Relaxed structures: BiNbO4

Hydrostatic pressure was applied to BiNbO4. The atoms and the lattice relaxed at each pressure.

BiNbO4 (Cmmm), at 4 GPa, relaxed in PBEsol (GPAW):
{"group": "Cmmm", "cell": {"a": 7.123, "b": 7.182, "c": 3.198}, "sites": [["Bi", "2c", 0, 0.5, 0.5], ["Nb", "2a", 0, 0, 0], ["O", "4g", 0.2303, 0.5, 0], ["O", "4j", 0, 0.1754, 0.5]]}

BiNbO4 (Cmmm), at 8 GPa, relaxed in PBEsol (GPAW):
{"group": "Cmmm", "cell": {"a": 7.077, "b": 7.112, "c": 3.182}, "sites": [["Bi", "2c", 0, 0.5, 0.5], ["Nb", "2a", 0, 0, 0], ["O", "4g", 0.2299, 0.5, 0], ["O", "4j", 0, 0.1765, 0.5]]}

BiNbO4 (Cmmm), at 12 GPa, relaxed in PBEsol (GPAW):
{"group": "Cmmm", "cell": {"a": 7.035, "b": 7.051, "c": 3.167}, "sites": [["Bi", "2c", 0, 0.5, 0.5], ["Nb", "2a", 0, 0, 0], ["O", "4g", 0.2295, 0.5, 0], ["O", "4j", 0, 0.1774, 0.5]]}

BiNbO4 (Cmmm), at 16 GPa, relaxed in PBEsol (GPAW):
{"group": "Cmmm", "cell": {"a": 6.995, "b": 6.996, "c": 3.153}, "sites": [["Bi", "2c", 0, 0.5, 0.5], ["Nb", "2a", 0, 0, 0], ["O", "4g", 0.2291, 0.5, 0], ["O", "4j", 0, 0.1782, 0.5]]}
